Relaxed structures from a DFT study of interstitial Si in ZnTe (F-43m)

They can include metastable forms and reference structures, such as a clean host or a free molecule. Learned potentials proposed many of the starting structures, and made any amorphous part.

A periodic cell (SiTe27Zn27, charge +1, atomic moments summing to 0.5 μB), relaxed in r2SCAN+rVV10:
55
Lattice="9.1221 0 -9.1221 0 9.1221 -9.1221 9.1221 9.1221 0" pbc="T T T"
Te 10.638 10.663 -16.728
Te 13.642 13.634 -16.715
Te 16.5 16.706 -16.664
Zn 18.139 15.211 -15.169
Zn 9.078 12.15 -15.144
Te 7.563 10.619 -13.672
Te 13.681 10.621 -13.687
Te 16.7 13.646 -13.661
Te 10.638 13.657 -13.68
Te 13.641 16.689 -13.67
Te 10.612 7.598 -13.643
Zn 6.087 6.099 -12.163
Zn 12.158 12.152 -12.169
Zn 9.119 15.177 -12.159
Zn 9.096 9.151 -12.134
Te 13.651 7.612 -10.656
Te 13.719 13.643 -10.666
Te 10.695 16.736 -10.696
Te 10.646 4.541 -10.643
Te 7.642 7.567 -10.65
Te 4.608 10.621 -10.644
Te 10.64 10.649 -10.641
Te 16.713 10.634 -10.649
Te 7.584 13.697 -10.631
Zn 3.165 6.081 -9.156
Zn 6.206 9.154 -9.154
Zn 6.092 3.033 -9.102
Zn 15.102 6.042 -9.144
Zn 9.148 6.07 -9.107
Zn 12.147 9.132 -9.117
Zn 18.099 9.084 -9.11
Zn 9.12 12.189 -9.14
Si 1.49 7.749 -7.674
Te 7.639 4.519 -7.607
Te 4.764 7.571 -7.633
Te 10.642 7.599 -7.601
Te 7.641 10.669 -7.586
Te 13.642 10.672 -7.611
Te 10.642 13.72 -7.607
Zn 3.05 3.079 -6.063
Zn 12.136 6.071 -6.091
Zn 3.135 9.072 -6.1
Zn 9.144 9.131 -6.079
Zn 6.072 12.153 -6.088
Zn 6.188 6.042 -6.048
Zn 15.068 9.17 -6.024
Te 4.579 4.579 -4.567
Te 10.651 10.657 -4.57
Te 7.638 7.613 -4.538
Zn 3.088 0.053 -3.077
Zn 0.016 3.034 -3.034
Zn 6.084 3.062 -3.04
Zn 3.047 6.058 -3.034
Zn 6.077 9.111 -3.042
Zn 3.079 3.028 -0.061

A periodic cell (SiTe27Zn27, charge -1, atomic moments summing to 0.5 μB), relaxed in r2SCAN+rVV10:
55
Lattice="9.1221 0 -9.1221 0 9.1221 -9.1221 9.1221 9.1221 0" pbc="T T T"
Te 10.668 10.661 -16.751
Te 13.732 13.653 -16.805
Te 15.706 16.391 -15.751
Zn 12.253 15.184 -15.227
Te 10.659 7.513 -13.801
Te 13.732 10.595 -13.755
Te 16.829 13.672 -13.789
Te 7.648 10.671 -13.681
Te 10.698 13.652 -13.719
Te 13.483 16.742 -13.478
Zn 9.159 9.04 -12.264
Zn 15.263 15.188 -12.289
Zn 6.105 12.141 -12.16
Zn 12.212 12.104 -12.221
Zn 9.206 15.17 -12.166
Zn 2.907 9.119 -11.993
Te 10.681 4.545 -10.689
Te 13.784 7.537 -10.667
Te 7.625 7.57 -10.706
Te 10.7 10.534 -10.733
Te 16.731 10.704 -10.726
Te 7.684 13.575 -10.704
Te 13.733 13.658 -10.748
Te 4.568 10.631 -10.644
Te 10.613 16.672 -10.564
Zn 6.121 3.1 -9.186
Zn 9.176 6.092 -9.173
Zn 6.114 9.104 -9.161
Zn 12.233 9.057 -9.179
Zn 9.211 12.078 -9.184
Zn 12.212 15.132 -9.19
Zn 3.066 12.173 -9.128
Zn 6.323 15.242 -9.147
Zn 8.932 0.174 -9.013
Si 8.439 16.294 -8.354
Te 4.583 7.56 -7.657
Te 13.685 10.686 -7.707
Te 10.817 13.486 -7.68
Te 7.64 4.574 -7.638
Te 10.704 7.573 -7.626
Te 7.654 10.595 -7.641
Zn 9.25 15.157 -6.399
Zn 3.113 2.971 -6.064
Zn 9.157 3.064 -6.112
Zn 6.114 6.097 -6.102
Zn 3.053 9.096 -6.137
Zn 9.178 9.104 -6.101
Zn 6.128 12.172 -6.131
Zn 5.73 0.34 -5.791
Te 4.611 4.53 -4.583
Te 7.667 7.565 -4.571
Te 10.678 10.608 -4.553
Zn 3.08 6.091 -3.081
Zn 6.124 9.108 -3.072
Zn 9.146 12.189 -3.115
